Relaxed structures: C16H10ZnN4O2

Hydrostatic pressure was applied to C16H10ZnN4O2. The atoms and the lattice relaxed at each pressure.

C16H10ZnN4O2 (P-1), at 2 GPa, relaxed in HSE06+D3 (VASP):
{"group": "P-1", "cell": {"a": 3.619, "b": 8.296, "c": 10.282, "alpha": 78.63, "beta": 80.88, "gamma": 86.58}, "sites": [["C", "2i", 0.1505, 0.9978, 0.1607], ["C", "2i", 0.182, 0.5192, 0.6875], ["C", "2i", 0.2069, 0.0019, 0.295], ["C", "2i", 0.2436, 0.5194, 0.8185], ["C", "2i", 0.2785, 0.3842, 0.6296], ["C", "2i", 0.4105, 0.3853, 0.8895], ["C", "2i", 0.4615, 0.249, 0.699], ["C", "2i", 0.4665, 0.7498, 0.1702], ["H", "2i", 0.0067, 0.9034, 0.8941], ["H", "2i", 0.0526, 0.6277, 0.6342], ["H", "2i", 0.1552, 0.6263, 0.8624], ["H", "2i", 0.2282, 0.3817, 0.5293], ["H", "2i", 0.4595, 0.3797, 0.9912], ["N", "2i", 0.2778, 0.877, 0.1019], ["N", "2i", 0.4179, 0.8834, 0.3573], ["O", "2i", 0.0689, 0.1126, 0.3618], ["Zn", "1f", 0.5, 0, 0.5]]}

C16H10ZnN4O2 (P-1), at 4 GPa, relaxed in HSE06+D3 (VASP):
{"group": "P-1", "cell": {"a": 3.491, "b": 8.222, "c": 10.179, "alpha": 77.82, "beta": 80.58, "gamma": 86.75}, "sites": [["C", "2i", 0.1546, 0.9982, 0.1573], ["C", "2i", 0.1796, 0.5291, 0.6852], ["C", "2i", 0.2105, 0.9992, 0.2931], ["C", "2i", 0.2427, 0.5279, 0.8176], ["C", "2i", 0.2718, 0.3925, 0.6281], ["C", "2i", 0.4067, 0.3905, 0.8908], ["C", "2i", 0.458, 0.2551, 0.6988], ["C", "2i", 0.4696, 0.7456, 0.169], ["H", "2i", 0.0017, 0.9004, 0.8993], ["H", "2i", 0.0507, 0.6398, 0.6305], ["H", "2i", 0.1565, 0.6364, 0.8606], ["H", "2i", 0.2185, 0.3904, 0.5271], ["H", "2i", 0.4542, 0.3828, 0.994], ["N", "2i", 0.2802, 0.8754, 0.099], ["N", "2i", 0.4199, 0.8776, 0.3577], ["O", "2i", 0.07, 0.111, 0.3605], ["Zn", "1f", 0.5, 0, 0.5]]}

C16H10ZnN4O2 (P-1), at 4 GPa, relaxed in rVV10 (our DFT code):
{"group": "P-1", "cell": {"a": 3.525, "b": 8.211, "c": 10.192, "alpha": 77.36, "beta": 80.15, "gamma": 87.47}, "sites": [["C", "2i", 0.1533, 0.0014, 0.1542], ["C", "2i", 0.1786, 0.5263, 0.6843], ["C", "2i", 0.2101, 0.005, 0.2896], ["C", "2i", 0.241, 0.5265, 0.8173], ["C", "2i", 0.2728, 0.3888, 0.6275], ["C", "2i", 0.4076, 0.3894, 0.8915], ["C", "2i", 0.4602, 0.2519, 0.6991], ["C", "2i", 0.467, 0.7474, 0.1677], ["H", "2i", 0.005, 0.8981, 0.9029], ["H", "2i", 0.0455, 0.6359, 0.6293], ["H", "2i", 0.1519, 0.6354, 0.86], ["H", "2i", 0.2181, 0.3856, 0.5264], ["H", "2i", 0.4549, 0.3821, 0.9951], ["N", "2i", 0.276, 0.8762, 0.0965], ["N", "2i", 0.417, 0.8822, 0.3565], ["O", "2i", 0.0714, 0.1184, 0.3561], ["Zn", "1f", 0.5, 0, 0.5]]}

C16H10ZnN4O2 (P-1), at 4 GPa, relaxed in r2SCAN+D3(BJ) (our DFT code):
{"group": "P-1", "cell": {"a": 3.428, "b": 8.248, "c": 10.177, "alpha": 77.86, "beta": 80.32, "gamma": 86.85}, "sites": [["C", "2i", 0.1579, 0.9986, 0.1568], ["C", "2i", 0.178, 0.53, 0.6845], ["C", "2i", 0.2105, 0.9992, 0.2928], ["C", "2i", 0.2412, 0.5289, 0.8172], ["C", "2i", 0.2694, 0.3933, 0.6274], ["C", "2i", 0.4043, 0.391, 0.8909], ["C", "2i", 0.4562, 0.2558, 0.6981], ["C", "2i", 0.472, 0.7453, 0.1687], ["H", "2i", 0.0031, 0.1007, 0.0999], ["H", "2i", 0.0495, 0.6406, 0.6297], ["H", "2i", 0.1557, 0.6373, 0.8601], ["H", "2i", 0.2156, 0.3915, 0.5264], ["H", "2i", 0.4526, 0.383, 0.994], ["N", "2i", 0.2836, 0.8753, 0.0981], ["N", "2i", 0.4193, 0.8765, 0.3589], ["O", "2i", 0.0668, 0.1109, 0.3602], ["Zn", "1f", 0.5, 0, 0.5]]}

C16H10ZnN4O2 (P-1), at 6 GPa, relaxed in HSE06+D3 (VASP):
{"group": "P-1", "cell": {"a": 3.402, "b": 8.153, "c": 10.098, "alpha": 77.19, "beta": 80.3, "gamma": 87.19}, "sites": [["C", "2i", 0.1584, 0.9984, 0.1546], ["C", "2i", 0.1773, 0.5354, 0.6835], ["C", "2i", 0.2142, 0.9981, 0.2912], ["C", "2i", 0.2424, 0.5336, 0.8168], ["C", "2i", 0.2665, 0.3977, 0.627], ["C", "2i", 0.4046, 0.3941, 0.8916], ["C", "2i", 0.4558, 0.2591, 0.6986], ["C", "2i", 0.4715, 0.7427, 0.1678], ["H", "2i", 0.0022, 0.1017, 0.0971], ["H", "2i", 0.0476, 0.6472, 0.6279], ["H", "2i", 0.1582, 0.6432, 0.8593], ["H", "2i", 0.2097, 0.3956, 0.5257], ["H", "2i", 0.4512, 0.3845, 0.9959], ["N", "2i", 0.2818, 0.8742, 0.0969], ["N", "2i", 0.4208, 0.8739, 0.3579], ["O", "2i", 0.0737, 0.1111, 0.3587], ["Zn", "1f", 0.5, 0, 0.5]]}

C16H10ZnN4O2 (P-1), at 6 GPa, relaxed in rVV10 (our DFT code):
{"group": "P-1", "cell": {"a": 3.434, "b": 8.144, "c": 10.112, "alpha": 102.57, "beta": 99.52, "gamma": 92.07}, "sites": [["C", "2i", 0.0581, 0.467, 0.8165], ["C", "2i", 0.1059, 0.3951, 0.3733], ["C", "2i", 0.1396, 0.5339, 0.3173], ["C", "2i", 0.1563, 0.7432, 0.6988], ["C", "2i", 0.2978, 0.6067, 0.8922], ["C", "2i", 0.3108, 0.9988, 0.152], ["C", "2i", 0.3642, 0.7439, 0.833], ["C", "2i", 0.4953, 0.0029, 0.7119], ["H", "2i", 0.013, 0.3571, 0.8587], ["H", "2i", 0.095, 0.8964, 0.0938], ["H", "2i", 0.266, 0.392, 0.4744], ["H", "2i", 0.3291, 0.6447, 0.3731], ["H", "2i", 0.4487, 0.6162, 0.9969], ["N", "2i", 0.2233, 0.8772, 0.6429], ["N", "2i", 0.3719, 0.1255, 0.0949], ["O", "2i", 0.4335, 0.8821, 0.3543], ["Zn", "1b", 0, 0, 0.5]]}
